Relaxed structures from a DFT study of interstitial W in Ge (Fd-3m)

They can include metastable forms and reference structures, such as a clean host or a free molecule. Learned potentials proposed many of the starting structures, and made any amorphous part.

A periodic cell (Ge128W), relaxed in r2SCAN:
129
Lattice="11.353 -11.353 0 11.353 0 11.353 0 -11.353 11.353" pbc="T T T"
Ge 10.638 -9.215 2.126
Ge 7.797 -6.376 2.128
Ge 4.968 -3.509 2.15
Ge 2.12 -0.685 2.153
Ge 9.221 -10.638 3.548
Ge 3.548 -4.969 3.539
Ge 12.06 -13.48 3.558
Ge 6.382 -7.799 3.555
Ge 10.639 -12.056 4.963
Ge 7.804 -9.221 4.964
Ge 13.482 -9.213 4.964
Ge 4.962 -6.382 4.967
Ge 10.641 -6.377 4.968
Ge 2.134 -3.553 4.956
Ge 7.811 -3.54 4.958
Ge 5.033 -0.617 4.995
Ge 14.941 -13.465 6.349
Ge 12.044 -16.359 6.351
Ge 9.212 -13.473 6.384
Ge 6.378 -10.634 6.39
Ge 12.056 -10.631 6.384
Ge 3.539 -7.811 6.382
Ge 9.217 -7.796 6.389
Ge 6.391 -4.961 6.382
Ge 7.784 -0.615 7.744
Ge 10.667 -14.897 7.752
Ge 7.797 -12.054 7.804
Ge 13.485 -12.081 7.752
Ge 4.961 -9.219 7.806
Ge 10.638 -9.214 7.803
Ge 2.121 -6.39 7.793
Ge 7.799 -6.382 7.807
Ge 4.973 -3.541 7.792
Ge 10.614 -3.506 7.804
Ge 16.22 -9.081 7.889
Ge 13.379 -6.299 7.889
Ge 12.049 -19.193 9.181
Ge 9.293 -16.343 9.187
Ge 14.911 -16.33 9.21
Ge 12.08 -13.493 9.197
Ge 17.776 -13.469 9.181
Ge 14.933 -10.701 9.182
Ge 3.546 -10.647 9.227
Ge 9.229 -10.646 9.223
Ge 6.388 -7.811 9.235
Ge 9.228 -4.968 9.226
Ge 6.386 -13.447 9.264
Ge 12.03 -7.804 9.262
Ge 10.662 -17.785 10.626
Ge 7.808 -14.963 10.571
Ge 13.495 -14.911 10.62
Ge 10.662 -12.079 10.608
Ge 16.369 -12.076 10.623
Ge 2.131 -9.229 10.638
Ge 7.81 -9.232 10.645
Ge 13.544 -9.226 10.572
Ge 19.157 -9.22 10.645
Ge 4.97 -6.389 10.645
Ge 7.811 -3.552 10.637
Ge 4.968 -12.031 10.68
Ge 10.613 -6.388 10.68
Ge 16.249 -6.314 10.733
Ge 13.438 -3.505 10.687
Ge 10.622 -0.689 10.657
Ge 12.071 -16.339 12.035
Ge 9.245 -13.572 11.967
Ge 14.922 -13.485 12.032
Ge 12.148 -10.66 11.973
Ge 12.06 -21.987 12.071
Ge 9.214 -19.152 12.068
Ge 14.938 -19.186 12.079
Ge 17.767 -16.357 12.079
Ge 6.387 -16.281 12.089
Ge 3.537 -13.452 12.091
Ge 20.568 -13.481 12.071
Ge 6.394 -10.618 12.1
Ge 17.735 -10.631 12.068
Ge 9.197 -7.816 12.097
Ge 14.863 -7.806 12.09
Ge 12.032 -4.957 12.092
Ge 13.476 -17.778 13.446
Ge 16.361 -14.89 13.444
Ge 7.821 -12.181 13.357
Ge 10.75 -9.242 13.367
Ge 10.66 -14.931 13.453
Ge 13.513 -12.075 13.452
Ge 19.152 -12.056 13.479
Ge 16.314 -9.214 13.482
Ge 13.442 -6.389 13.503
Ge 10.615 -3.542 13.508
Ge 5.032 -9.182 13.575
Ge 7.763 -6.453 13.572
Ge 9.579 -11.013 14.558
Ge 14.915 -16.328 14.808
Ge 14.919 -21.981 14.914
Ge 12.056 -19.154 14.908
Ge 9.229 -16.317 14.896
Ge 20.56 -16.342 14.917
Ge 12.162 -13.579 14.866
Ge 17.737 -13.473 14.908
Ge 6.399 -13.449 14.921
Ge 14.899 -10.646 14.896
Ge 12.028 -7.818 14.923
Ge 17.957 -19.378 15.132
Ge 8.225 -9.648 15.894
Ge 13.547 -14.964 16.31
Ge 19.147 -14.9 16.32
Ge 10.779 -12.197 16.294
Ge 16.312 -12.057 16.321
Ge 13.473 -9.231 16.31
Ge 16.188 -17.6 16.434
Ge 10.549 -6.456 16.352
Ge 17.957 -21.787 17.542
Ge 20.356 -19.385 17.536
Ge 12.031 -16.275 17.74
Ge 9.206 -13.446 17.726
Ge 14.854 -13.447 17.739
Ge 12.024 -10.623 17.727
Ge 14.728 -19.053 17.811
W 17.654 -19.053 17.796
Ge 17.633 -16.141 17.821
Ge 10.545 -9.199 19.095
Ge 16.229 -14.792 19.246
Ge 13.437 -12.031 19.157
Ge 19.02 -17.619 19.256
Ge 20.569 -21.988 20.573
Ge 14.851 -16.27 20.636
Ge 12.035 -13.456 20.594
Ge 17.672 -19.084 20.736

A periodic cell (Ge128W, charge +1, net moment 1 μB), relaxed in r2SCAN with forces of up to 0.10 eV/Å left:
129
Lattice="11.353 -11.353 0 11.353 0 11.353 0 -11.353 11.353" pbc="T T T"
Ge 10.636 -9.218 2.134
Ge 7.809 -6.399 2.125
Ge 2.131 -0.71 2.139
Ge 4.96 -3.517 2.164
Ge 6.391 -7.808 3.547
Ge 12.061 -13.48 3.556
Ge 9.227 -10.644 3.551
Ge 3.549 -4.969 3.558
Ge 10.646 -12.063 4.974
Ge 7.81 -9.226 4.968
Ge 13.483 -9.216 4.978
Ge 4.974 -6.39 4.968
Ge 10.647 -6.385 4.97
Ge 2.128 -3.552 4.97
Ge 7.81 -3.566 4.953
Ge 4.907 -0.725 4.96
Ge 12.076 -16.309 6.416
Ge 9.223 -13.484 6.388
Ge 14.886 -13.498 6.414
Ge 6.391 -10.648 6.382
Ge 12.066 -10.641 6.388
Ge 3.559 -7.814 6.383
Ge 9.232 -7.809 6.384
Ge 6.397 -4.975 6.384
Ge 10.637 -14.899 7.815
Ge 7.808 -12.065 7.805
Ge 13.482 -12.055 7.814
Ge 4.976 -9.232 7.804
Ge 10.648 -9.226 7.807
Ge 2.148 -6.394 7.804
Ge 7.813 -6.395 7.804
Ge 13.492 -6.396 7.805
Ge 4.974 -3.565 7.804
Ge 10.661 -3.561 7.806
Ge 7.846 -0.821 7.786
Ge 16.357 -9.155 7.873
Ge 12.08 -19.149 9.233
Ge 9.228 -16.347 9.223
Ge 14.906 -16.324 9.227
Ge 6.391 -13.486 9.221
Ge 12.063 -13.48 9.233
Ge 17.731 -13.499 9.231
Ge 3.552 -10.649 9.217
Ge 9.228 -10.647 9.22
Ge 14.932 -10.644 9.22
Ge 6.388 -7.807 9.221
Ge 12.069 -7.808 9.221
Ge 9.23 -4.971 9.217
Ge 10.653 -17.744 10.643
Ge 7.81 -14.91 10.633
Ge 13.487 -14.904 10.64
Ge 4.97 -12.066 10.64
Ge 10.644 -12.062 10.645
Ge 16.327 -12.071 10.639
Ge 2.14 -9.229 10.641
Ge 7.809 -9.228 10.635
Ge 13.494 -9.228 10.63
Ge 19.101 -9.169 10.614
Ge 4.972 -6.391 10.642
Ge 10.648 -6.388 10.639
Ge 7.811 -3.559 10.64
Ge 13.458 -3.524 10.656
Ge 10.652 -0.721 10.713
Ge 16.197 -6.26 10.783
Ge 9.225 -19.16 12.037
Ge 12.081 -10.651 12.047
Ge 17.74 -10.644 12.038
Ge 12.076 -21.974 12.083
Ge 14.903 -19.157 12.057
Ge 6.4 -16.274 12.111
Ge 12.072 -16.325 12.054
Ge 17.739 -16.322 12.057
Ge 3.548 -13.472 12.066
Ge 9.233 -13.497 12.05
Ge 14.908 -13.488 12.053
Ge 20.553 -13.495 12.085
Ge 6.393 -10.648 12.054
Ge 9.23 -7.812 12.054
Ge 14.857 -7.819 12.11
Ge 12.054 -4.967 12.066
Ge 13.484 -17.744 13.478
Ge 10.649 -14.915 13.471
Ge 16.325 -14.902 13.477
Ge 7.811 -12.077 13.464
Ge 13.496 -12.069 13.47
Ge 19.152 -12.052 13.488
Ge 4.973 -9.225 13.467
Ge 10.662 -9.229 13.461
Ge 16.334 -9.226 13.479
Ge 7.807 -6.392 13.466
Ge 13.451 -6.379 13.516
Ge 10.644 -3.55 13.492
Ge 14.891 -21.969 14.893
Ge 12.062 -19.151 14.902
Ge 17.727 -19.146 14.883
Ge 9.232 -16.332 14.888
Ge 14.904 -16.322 14.888
Ge 20.55 -16.311 14.893
Ge 6.399 -13.46 14.921
Ge 12.087 -13.505 14.875
Ge 17.732 -13.48 14.901
Ge 9.275 -10.69 14.857
Ge 14.914 -10.651 14.886
Ge 12.041 -7.819 14.923
Ge 7.834 -9.253 16.198
Ge 16.318 -17.738 16.311
Ge 13.493 -14.911 16.318
Ge 19.15 -14.9 16.329
Ge 10.676 -12.094 16.291
Ge 16.32 -12.064 16.323
Ge 13.503 -9.229 16.306
Ge 10.656 -6.329 16.315
Ge 17.795 -22.077 17.656
Ge 14.93 -19.158 17.742
Ge 20.647 -19.206 17.668
Ge 12.078 -16.329 17.736
Ge 17.737 -16.345 17.738
Ge 9.27 -13.522 17.694
Ge 14.91 -13.494 17.737
Ge 12.102 -10.685 17.694
W 19.16 -20.59 19.131
Ge 10.754 -9.262 19.142
Ge 19.092 -17.767 19.221
Ge 16.33 -14.908 19.159
Ge 13.493 -12.078 19.158
Ge 20.653 -22.071 20.533
Ge 14.864 -16.282 20.571
Ge 12.044 -13.463 20.578
Ge 17.6 -19.013 20.724

A periodic cell (Ge128W), relaxed in r2SCAN:
129
Lattice="11.353 -11.353 0 11.353 0 11.353 0 -11.353 11.353" pbc="T T T"
Ge 10.639 -9.217 2.129
Ge 7.798 -6.379 2.127
Ge 4.968 -3.512 2.153
Ge 2.117 -0.685 2.151
Ge 9.22 -10.636 3.544
Ge 6.379 -7.797 3.545
Ge 3.547 -4.967 3.535
Ge 12.058 -13.475 3.555
Ge 10.636 -12.055 4.97
Ge 7.803 -9.217 4.963
Ge 13.481 -9.216 4.972
Ge 4.963 -6.381 4.967
Ge 10.64 -6.379 4.97
Ge 2.134 -3.553 4.958
Ge 7.811 -3.54 4.959
Ge 5.023 -0.622 4.991
Ge 12.049 -16.359 6.349
Ge 9.212 -13.472 6.382
Ge 14.94 -13.468 6.35
Ge 6.382 -10.633 6.384
Ge 12.055 -10.632 6.382
Ge 3.544 -7.811 6.375
Ge 9.218 -7.797 6.385
Ge 6.392 -4.962 6.375
Ge 7.775 -0.623 7.745
Ge 10.668 -14.902 7.754
Ge 7.797 -12.055 7.809
Ge 13.484 -12.086 7.756
Ge 4.964 -9.221 7.808
Ge 10.638 -9.216 7.808
Ge 2.125 -6.393 7.795
Ge 7.803 -6.381 7.808
Ge 4.974 -3.545 7.795
Ge 10.619 -3.511 7.802
Ge 16.216 -9.11 7.908
Ge 13.387 -6.305 7.886
Ge 12.049 -19.187 9.182
Ge 9.305 -16.341 9.195
Ge 14.913 -16.332 9.207
Ge 12.078 -13.497 9.196
Ge 17.768 -13.468 9.182
Ge 14.926 -10.722 9.195
Ge 3.546 -10.649 9.22
Ge 9.225 -10.643 9.22
Ge 6.391 -7.809 9.226
Ge 9.231 -4.964 9.221
Ge 6.381 -13.447 9.256
Ge 12.028 -7.8 9.258
Ge 10.67 -17.781 10.641
Ge 7.806 -14.964 10.571
Ge 13.497 -14.915 10.625
Ge 10.662 -12.079 10.608
Ge 16.363 -12.088 10.642
Ge 2.133 -9.23 10.638
Ge 13.548 -9.223 10.571
Ge 19.148 -9.215 10.639
Ge 4.974 -6.392 10.647
Ge 7.811 -3.551 10.639
Ge 10.617 -0.682 10.65
Ge 4.965 -12.034 10.68
Ge 7.809 -9.229 10.652
Ge 10.615 -6.385 10.682
Ge 16.236 -6.303 10.738
Ge 13.437 -3.501 10.687
Ge 12.081 -16.339 12.044
Ge 9.247 -13.57 11.963
Ge 14.921 -13.5 12.045
Ge 12.153 -10.664 11.963
Ge 12.057 -21.986 12.062
Ge 9.213 -19.156 12.062
Ge 14.941 -19.19 12.072
Ge 17.773 -16.36 12.073
Ge 6.384 -16.281 12.085
Ge 3.537 -13.453 12.088
Ge 20.568 -13.475 12.062
Ge 6.393 -10.622 12.094
Ge 17.738 -10.633 12.063
Ge 9.203 -7.814 12.094
Ge 14.862 -7.802 12.087
Ge 12.036 -4.954 12.087
Ge 7.825 -12.18 13.361
Ge 10.76 -9.245 13.363
Ge 13.485 -17.784 13.455
Ge 10.661 -14.928 13.46
Ge 16.368 -14.902 13.456
Ge 13.51 -12.079 13.459
Ge 19.153 -12.056 13.484
Ge 16.313 -9.217 13.48
Ge 13.443 -6.388 13.508
Ge 10.62 -3.534 13.504
Ge 5.024 -9.196 13.573
Ge 7.78 -6.442 13.573
Ge 9.55 -10.971 14.565
Ge 14.926 -16.343 14.819
Ge 14.909 -21.985 14.91
Ge 12.056 -19.155 14.905
Ge 9.226 -16.318 14.891
Ge 20.566 -16.325 14.91
Ge 12.15 -13.568 14.874
Ge 17.738 -13.472 14.906
Ge 6.396 -13.449 14.915
Ge 14.899 -10.644 14.891
Ge 12.028 -7.815 14.917
Ge 17.931 -19.347 15.105
Ge 8.197 -9.615 15.924
Ge 13.544 -14.963 16.314
Ge 19.15 -14.899 16.325
Ge 10.754 -12.174 16.299
Ge 16.314 -12.055 16.324
Ge 13.474 -9.23 16.313
Ge 10.553 -6.441 16.344
Ge 16.202 -17.621 16.449
Ge 17.93 -21.798 17.535
Ge 20.373 -19.346 17.535
Ge 12.034 -16.284 17.736
Ge 9.204 -13.45 17.725
Ge 14.864 -13.45 17.735
Ge 12.028 -10.622 17.725
Ge 14.738 -19.076 17.82
W 17.656 -19.07 17.817
Ge 17.655 -16.154 17.821
Ge 10.554 -9.192 19.097
Ge 16.236 -14.804 19.238
Ge 13.444 -12.036 19.155
Ge 19.038 -17.628 19.267
Ge 20.561 -21.98 20.559
Ge 14.846 -16.265 20.628
Ge 12.034 -13.452 20.584
Ge 17.651 -19.069 20.733

A periodic cell (Ge54W), relaxed in r2SCAN:
55
Lattice="8.5147 -8.5147 0 8.5147 0 8.5147 0 -8.5147 8.5147" pbc="T T T"
Ge 7.809 -6.377 2.132
Ge 4.98 -3.541 2.142
Ge 2.109 -0.732 2.12
Ge 9.219 -10.648 3.574
Ge 6.385 -7.803 3.552
Ge 3.547 -4.966 3.553
Ge 10.62 -6.315 4.938
Ge 5.019 -0.705 4.943
Ge 7.802 -9.219 4.971
Ge 4.962 -6.389 4.966
Ge 2.132 -3.55 4.974
Ge 7.804 -3.546 4.96
Ge 9.211 -13.489 6.387
Ge 6.377 -10.661 6.378
Ge 12.079 -10.618 6.372
Ge 3.54 -7.814 6.389
Ge 9.244 -7.786 6.372
Ge 6.387 -4.966 6.388
Ge 7.804 -12.061 7.79
Ge 4.968 -9.234 7.789
Ge 10.654 -9.209 7.78
Ge 2.122 -6.387 7.792
Ge 7.807 -6.392 7.79
Ge 4.96 -3.543 7.786
Ge 13.514 -6.397 7.883
Ge 10.614 -3.533 7.87
Ge 7.844 -0.767 7.862
Ge 9.231 -16.305 9.24
Ge 6.41 -13.457 9.241
Ge 12.044 -13.466 9.206
Ge 14.874 -10.663 9.246
Ge 3.572 -10.637 9.245
Ge 9.229 -10.63 9.194
Ge 6.395 -7.822 9.208
Ge 12.049 -7.817 9.238
Ge 9.208 -4.997 9.248
Ge 10.632 -12.046 10.608
Ge 7.813 -9.232 10.614
Ge 13.472 -9.227 10.649
Ge 4.955 -6.391 10.559
Ge 7.81 -3.545 10.643
Ge 10.637 -6.4 10.656
Ge 12.025 -16.327 12.007
Ge 14.912 -13.482 12.015
Ge 9.224 -13.445 12.045
Ge 6.413 -10.627 12.062
Ge 12.037 -10.65 12.053
Ge 9.213 -7.835 12.065
W 13.473 -14.89 13.429
Ge 13.434 -12.042 13.461
Ge 10.639 -9.234 13.475
Ge 7.823 -6.44 13.485
Ge 9.235 -10.662 14.898
Ge 14.953 -16.37 14.997
Ge 12.035 -13.436 14.983

A periodic cell (Ge54W, charge +1, net moment 1 μB), relaxed in r2SCAN with forces of up to 0.22 eV/Å left:
55
Lattice="8.5147 -8.5147 0 8.5147 0 8.5147 0 -8.5147 8.5147" pbc="T T T"
Ge 7.645 -6.544 2.209
Ge 4.962 -3.54 2.191
Ge 2.131 -0.713 2.188
Ge 9.23 -10.633 3.623
Ge 3.552 -4.955 3.623
Ge 6.28 -7.906 3.674
Ge 7.769 -9.278 5.047
Ge 4.904 -6.419 5.045
Ge 10.671 -6.363 4.957
Ge 2.131 -3.541 5.027
Ge 7.817 -3.521 4.96
Ge 5.008 -0.666 5.011
Ge 9.199 -7.742 6.343
Ge 12.083 -10.609 6.4
Ge 6.429 -4.984 6.35
Ge 6.345 -10.661 6.489
Ge 3.527 -7.857 6.478
Ge 9.29 -13.413 6.552
Ge 10.686 -9.103 7.766
Ge 7.824 -6.357 7.834
Ge 13.512 -6.343 7.822
Ge 5.063 -3.503 7.772
Ge 10.647 -3.539 7.843
Ge 7.83 -0.687 7.823
Ge 7.842 -11.993 7.939
Ge 4.963 -9.227 7.878
Ge 2.186 -6.366 7.926
Ge 12.348 -13.555 9.24
Ge 9.185 -10.35 9.249
Ge 9.211 -16.326 9.313
Ge 6.386 -13.483 9.318
Ge 3.542 -10.647 9.293
Ge 14.954 -10.612 9.288
Ge 6.416 -7.782 9.252
Ge 12.091 -7.73 9.278
Ge 9.234 -4.95 9.271
W 11.615 -11.113 9.731
Ge 9.934 -12.787 9.964
Ge 13.425 -9.262 10.645
Ge 10.643 -6.353 10.698
Ge 7.829 -3.542 10.697
Ge 7.793 -9.092 10.758
Ge 5.102 -6.408 10.758
Ge 12.087 -16.315 12.094
Ge 9.061 -13.638 12.109
Ge 11.915 -10.79 12.134
Ge 6.39 -10.612 12.093
Ge 14.967 -13.453 12.168
Ge 9.251 -7.733 12.17
Ge 13.486 -12.063 13.532
Ge 10.633 -9.227 13.528
Ge 7.882 -6.305 13.611
Ge 14.937 -16.28 14.949
Ge 12.052 -13.472 14.94
Ge 9.223 -10.655 14.94

A periodic cell (Ge54W, charge +1, net moment 1 μB), relaxed in r2SCAN:
55
Lattice="8.5147 -8.5147 0 8.5147 0 8.5147 0 -8.5147 8.5147" pbc="T T T"
Ge 7.802 -6.386 2.125
Ge 4.966 -3.547 2.137
Ge 2.141 -0.672 2.142
Ge 9.231 -10.651 3.532
Ge 6.38 -7.797 3.551
Ge 3.547 -4.965 3.558
Ge 7.817 -9.223 4.925
Ge 4.963 -6.384 4.966
Ge 10.6 -6.305 5.023
Ge 2.128 -3.545 4.957
Ge 7.77 -3.49 5.013
Ge 4.984 -0.676 4.958
Ge 9.234 -13.505 6.364
Ge 6.434 -10.652 6.37
Ge 12.086 -10.65 6.365
Ge 3.545 -7.792 6.397
Ge 9.239 -7.828 6.371
Ge 6.371 -4.963 6.396
Ge 7.801 -12.122 7.775
Ge 4.943 -9.279 7.751
Ge 10.705 -9.208 7.77
Ge 2.12 -6.391 7.824
Ge 7.852 -6.359 7.76
Ge 13.496 -6.397 7.827
Ge 4.97 -3.538 7.822
Ge 7.788 -0.698 7.834
Ge 10.606 -3.511 7.866
Ge 9.241 -10.648 9.108
Ge 6.54 -7.964 9.066
Ge 9.223 -16.316 9.244
Ge 12.151 -13.57 9.238
Ge 6.381 -13.481 9.244
Ge 14.894 -10.644 9.248
Ge 12.067 -7.798 9.245
Ge 3.553 -10.628 9.26
Ge 9.21 -4.969 9.263
Ge 5.123 -6.561 10.476
Ge 7.873 -9.292 10.634
Ge 13.481 -9.223 10.645
Ge 10.57 -11.985 10.659
Ge 10.643 -6.386 10.652
Ge 7.764 -3.564 10.663
Ge 12.155 -16.279 12.014
Ge 14.849 -13.591 12.004
W 12.06 -13.457 12.092
Ge 9.12 -13.406 12.078
Ge 6.38 -10.626 12.061
Ge 11.986 -10.537 12.093
Ge 9.204 -7.796 12.061
Ge 10.579 -9.187 13.532
Ge 7.768 -6.402 13.474
Ge 13.4 -11.996 13.56
Ge 14.9 -16.32 14.924
Ge 12.042 -13.458 15.039
Ge 9.204 -10.626 14.953

A periodic cell (Ge54W, charge +2), relaxed in HSE06:
55
Lattice="8.5147 -8.5147 0 8.5147 0 8.5147 0 -8.5147 8.5147" pbc="T T T"
Ge 7.776 -6.374 2.126
Ge 4.977 -3.575 2.126
Ge 2.104 -0.722 2.166
Ge 9.218 -10.649 3.602
Ge 6.381 -7.801 3.551
Ge 3.552 -4.973 3.551
Ge 7.79 -9.213 4.969
Ge 4.967 -6.387 4.954
Ge 10.581 -6.292 4.995
Ge 2.14 -3.562 4.968
Ge 7.814 -3.543 4.972
Ge 5.047 -0.784 4.983
Ge 9.224 -13.477 6.395
Ge 6.389 -10.649 6.393
Ge 12.055 -10.643 6.392
Ge 3.551 -7.803 6.374
Ge 9.228 -7.81 6.387
Ge 6.384 -4.968 6.371
Ge 13.475 -6.377 7.715
Ge 7.805 -12.064 7.786
Ge 4.961 -9.221 7.778
Ge 10.646 -9.22 7.783
Ge 2.135 -6.392 7.78
Ge 7.8 -6.383 7.774
Ge 4.97 -3.554 7.777
Ge 10.562 -3.463 7.999
Ge 7.872 -0.78 7.991
Ge 6.38 -13.485 9.176
Ge 12.035 -13.455 9.192
Ge 9.228 -10.642 9.192
Ge 6.416 -7.835 9.189
Ge 12.07 -7.799 9.178
Ge 9.264 -16.262 9.278
Ge 14.842 -10.69 9.278
Ge 3.604 -10.594 9.286
Ge 9.179 -5.025 9.277
Ge 4.965 -6.392 10.511
Ge 10.634 -12.049 10.604
Ge 7.82 -9.236 10.603
Ge 13.471 -9.199 10.64
Ge 10.67 -6.398 10.639
Ge 7.815 -3.541 10.673
Ge 12.094 -16.305 12.017
Ge 14.876 -13.521 12.023
Ge 9.215 -13.441 12.021
Ge 6.431 -10.659 12.02
Ge 12.025 -10.633 12.027
Ge 9.24 -7.847 12.024
W 13.477 -14.903 13.528
Ge 13.405 -12.002 13.503
Ge 10.64 -9.232 13.489
Ge 7.878 -6.47 13.507
Ge 15.071 -16.496 14.881
Ge 11.886 -13.295 14.894
Ge 9.221 -10.639 14.917

A periodic cell (Ge54W, charge +1, net moment 1 μB), relaxed in HSE06:
55
Lattice="8.5147 -8.5147 0 8.5147 0 8.5147 0 -8.5147 8.5147" pbc="T T T"
Ge 4.971 -3.564 2.116
Ge 2.076 -0.709 2.14
Ge 7.796 -6.36 2.154
Ge 3.552 -4.97 3.55
Ge 9.213 -10.645 3.596
Ge 6.387 -7.808 3.557
Ge 5.041 -0.81 4.941
Ge 7.797 -9.216 4.984
Ge 4.968 -6.388 4.956
Ge 10.701 -6.276 5.024
Ge 2.137 -3.558 4.966
Ge 7.825 -3.555 4.967
Ge 9.224 -13.481 6.39
Ge 6.372 -10.683 6.371
Ge 12.061 -10.642 6.387
Ge 3.549 -7.807 6.377
Ge 9.267 -7.787 6.363
Ge 6.388 -4.968 6.377
Ge 7.805 -12.066 7.784
Ge 4.964 -9.24 7.769
Ge 10.649 -9.22 7.779
Ge 2.134 -6.386 7.782
Ge 7.819 -6.386 7.765
Ge 13.395 -6.299 7.785
Ge 4.963 -3.556 7.781
Ge 7.792 -0.706 7.926
Ge 10.487 -3.389 7.963
Ge 6.396 -13.48 9.203
Ge 12.05 -13.472 9.203
Ge 9.242 -10.655 9.193
Ge 6.423 -7.841 9.17
Ge 12.062 -7.816 9.205
Ge 9.23 -16.256 9.257
Ge 14.836 -10.66 9.261
Ge 3.574 -10.591 9.277
Ge 9.178 -4.998 9.269
Ge 4.985 -6.409 10.513
Ge 10.645 -12.063 10.617
Ge 7.827 -9.243 10.592
Ge 10.661 -6.392 10.632
Ge 13.457 -9.218 10.666
Ge 7.798 -3.519 10.653
Ge 12.135 -16.392 11.984
Ge 14.95 -13.553 12.003
Ge 6.447 -10.678 12.014
Ge 9.256 -7.86 12.018
Ge 9.264 -13.464 12.072
Ge 12.043 -10.679 12.072
W 13.488 -14.926 13.446
Ge 13.39 -12.109 13.528
Ge 10.649 -9.241 13.482
Ge 7.901 -6.459 13.468
Ge 14.977 -16.399 14.894
Ge 9.155 -10.574 14.909
Ge 11.905 -13.305 15.072

A periodic cell (Ge54W), relaxed in HSE06:
55
Lattice="8.5147 -8.5147 0 8.5147 0 8.5147 0 -8.5147 8.5147" pbc="T T T"
Ge 7.819 -6.347 2.126
Ge 4.969 -3.525 2.137
Ge 2.201 -0.602 2.164
Ge 9.249 -10.65 3.476
Ge 6.383 -7.775 3.53
Ge 3.547 -4.946 3.562
Ge 7.839 -9.217 4.871
Ge 4.95 -0.593 4.919
Ge 4.971 -6.37 4.961
Ge 10.567 -6.215 5.013
Ge 2.124 -3.521 4.959
Ge 7.709 -3.446 5.06
Ge 6.465 -10.684 6.293
Ge 9.305 -7.833 6.291
Ge 9.252 -13.518 6.363
Ge 12.124 -10.652 6.364
Ge 3.566 -7.751 6.434
Ge 6.354 -4.965 6.431
Ge 4.974 -9.341 7.673
Ge 10.738 -9.196 7.746
Ge 7.928 -6.378 7.686
Ge 7.812 -12.124 7.754
Ge 13.481 -6.356 7.799
Ge 2.199 -6.32 7.894
Ge 4.922 -3.6 7.891
Ge 10.581 -3.468 7.897
Ge 7.771 -0.664 7.876
Ge 6.794 -8.212 8.848
Ge 9.287 -10.667 9.081
Ge 9.253 -16.281 9.246
Ge 6.379 -13.462 9.237
Ge 12.074 -7.772 9.238
Ge 14.88 -10.658 9.253
Ge 3.567 -10.592 9.263
Ge 9.194 -4.968 9.263
Ge 12.317 -13.718 9.464
Ge 5.431 -6.834 10.172
Ge 7.963 -9.365 10.635
Ge 13.467 -9.216 10.646
Ge 10.54 -11.914 10.711
Ge 10.643 -6.369 10.651
Ge 7.72 -3.607 10.682
Ge 14.677 -13.731 11.842
Ge 12.318 -16.085 11.85
W 11.994 -13.36 12.09
Ge 9.068 -13.331 12.119
Ge 6.359 -10.58 12.065
Ge 11.938 -10.453 12.143
Ge 9.176 -7.755 12.062
Ge 7.705 -6.347 13.433
Ge 13.355 -11.936 13.542
Ge 10.55 -9.099 13.583
Ge 14.901 -16.3 14.922
Ge 12.008 -13.387 15.042
Ge 9.181 -10.584 14.974

A periodic cell (Ge54W, charge -1, net moment 1 μB), relaxed in HSE06:
55
Lattice="8.5147 -8.5147 0 8.5147 0 8.5147 0 -8.5147 8.5147" pbc="T T T"
Ge 7.831 -6.335 2.14
Ge 4.964 -3.519 2.136
Ge 2.209 -0.581 2.183
Ge 9.243 -10.643 3.472
Ge 6.38 -7.774 3.527
Ge 3.541 -4.941 3.569
Ge 7.836 -9.214 4.882
Ge 4.936 -0.585 4.92
Ge 4.971 -6.369 4.972
Ge 10.581 -6.2 4.988
Ge 2.113 -3.51 4.962
Ge 7.704 -3.438 5.069
Ge 6.443 -10.69 6.286
Ge 9.319 -7.81 6.272
Ge 9.245 -13.511 6.367
Ge 12.115 -10.642 6.368
Ge 3.549 -7.746 6.443
Ge 6.342 -4.946 6.448
Ge 4.969 -9.338 7.671
Ge 7.931 -6.373 7.675
Ge 7.806 -12.104 7.759
Ge 10.713 -9.192 7.752
Ge 13.473 -6.346 7.8
Ge 2.198 -6.297 7.903
Ge 4.889 -3.597 7.907
Ge 10.577 -3.464 7.904
Ge 7.759 -0.649 7.891
Ge 6.853 -8.266 8.801
Ge 9.276 -10.661 9.113
Ge 6.382 -13.462 9.242
Ge 12.073 -7.775 9.24
Ge 9.258 -16.273 9.251
Ge 14.872 -10.663 9.253
Ge 3.554 -10.576 9.272
Ge 9.178 -4.958 9.271
Ge 12.33 -13.738 9.483
Ge 5.478 -6.874 10.103
Ge 10.636 -6.366 10.649
Ge 10.567 -11.961 10.667
Ge 7.955 -9.356 10.666
Ge 13.457 -9.228 10.656
Ge 7.7 -3.612 10.697
Ge 12.368 -16.073 11.817
Ge 14.675 -13.776 11.815
W 12.063 -13.419 12.032
Ge 9.088 -13.315 12.131
Ge 6.341 -10.576 12.085
Ge 11.931 -10.494 12.139
Ge 9.182 -7.748 12.083
Ge 7.705 -6.337 13.434
Ge 13.366 -11.961 13.523
Ge 10.555 -9.116 13.583
Ge 14.893 -16.291 14.924
Ge 12.001 -13.379 15.028
Ge 9.167 -10.572 15.001
